Relaxed structures: Sn2TiS3Se3

In Sn2TiS3Se3 at 1 GPa, every Ti atom was replaced by V or Zr. Each began in the structure of Sn2TiS3Se3, and the atoms and the lattice relaxed at 1 GPa within its symmetry.

Sn2TiS3Se3 (P3m1), at 1 GPa, relaxed in LDA (SIESTA):
{"group": "P3m1", "cell": {"a": 3.64, "c": 16.886}, "sites": [["S", "1b", "1/3", "2/3", 0.4132], ["S", "1b", "1/3", "2/3", 0.7593], ["S", "1c", "2/3", "1/3", 0.9057], ["Se", "1b", "1/3", "2/3", 0.0918], ["Se", "1c", "2/3", "1/3", 0.2505], ["Se", "1c", "2/3", "1/3", 0.5734], ["Sn", "1a", 0, 0, 0.6709], ["Sn", "1a", 0, 0, 0.9942], ["Ti", "1a", 0, 0, 0.341]]}

Sn2VS3Se3 (P3m1), at 1 GPa, spin-polarized, relaxed in r2SCAN+rVV10 (our DFT code):
{"group": "P3m1", "cell": {"a": 3.634, "c": 17.527}, "sites": [["S", "1b", "1/3", "2/3", 0.4091], ["S", "1b", "1/3", "2/3", 0.7503], ["S", "1c", "2/3", "1/3", 0.9138], ["Se", "1b", "1/3", "2/3", 0.091], ["Se", "1c", "2/3", "1/3", 0.2562], ["Se", "1c", "2/3", "1/3", 0.5732], ["Sn", "1a", 0, 0, 0.666], ["Sn", "1a", 0, 0, 0.9979], ["V", "1a", 0, 0, 0.3425]]}

Sn2VS3Se3 (P3m1), at 1 GPa, spin-polarized, relaxed in rVV10 (our DFT code):
{"group": "P3m1", "cell": {"a": 3.706, "c": 17.27}, "sites": [["S", "1b", "1/3", "2/3", 0.4092], ["S", "1b", "1/3", "2/3", 0.7538], ["S", "1c", "2/3", "1/3", 0.911], ["Se", "1b", "1/3", "2/3", 0.0949], ["Se", "1c", "2/3", "1/3", 0.2546], ["Se", "1c", "2/3", "1/3", 0.5701], ["Sn", "1a", 0, 0, 0.6666], ["Sn", "1a", 0, 0, 0.998], ["V", "1a", 0, 0, 0.3418]]}

Sn2ZrS3Se3 (P3m1), at 1 GPa, relaxed in r2SCAN+rVV10 (our DFT code):
{"group": "P3m1", "cell": {"a": 3.724, "c": 17.779}, "sites": [["S", "1b", "1/3", "2/3", 0.4175], ["S", "1b", "1/3", "2/3", 0.7537], ["S", "1c", "2/3", "1/3", 0.9111], ["Se", "1b", "1/3", "2/3", 0.0822], ["Se", "1c", "2/3", "1/3", 0.2485], ["Se", "1c", "2/3", "1/3", 0.5827], ["Sn", "1a", 0, 0, 0.6725], ["Sn", "1a", 0, 0, 0.9924], ["Zr", "1a", 0, 0, 0.3394]]}

Sn2ZrS3Se3 (P3m1), at 1 GPa, relaxed in rVV10 (our DFT code):
{"group": "P3m1", "cell": {"a": 3.792, "c": 17.606}, "sites": [["S", "1b", "1/3", "2/3", 0.4183], ["S", "1b", "1/3", "2/3", 0.7579], ["S", "1c", "2/3", "1/3", 0.907], ["Se", "1b", "1/3", "2/3", 0.0839], ["Se", "1c", "2/3", "1/3", 0.2469], ["Se", "1c", "2/3", "1/3", 0.5812], ["Sn", "1a", 0, 0, 0.6741], ["Sn", "1a", 0, 0, 0.9908], ["Zr", "1a", 0, 0, 0.3399]]}

Sn2ZrS3Se3 (P3m1), at 1 GPa, relaxed in LDA (SIESTA):
{"group": "P3m1", "cell": {"a": 3.709, "c": 16.945}, "sites": [["S", "1b", "1/3", "2/3", 0.4204], ["S", "1b", "1/3", "2/3", 0.7628], ["S", "1c", "2/3", "1/3", 0.9023], ["Se", "1b", "1/3", "2/3", 0.0846], ["Se", "1c", "2/3", "1/3", 0.2445], ["Se", "1c", "2/3", "1/3", 0.5806], ["Sn", "1a", 0, 0, 0.6762], ["Sn", "1a", 0, 0, 0.989], ["Zr", "1a", 0, 0, 0.3397]]}
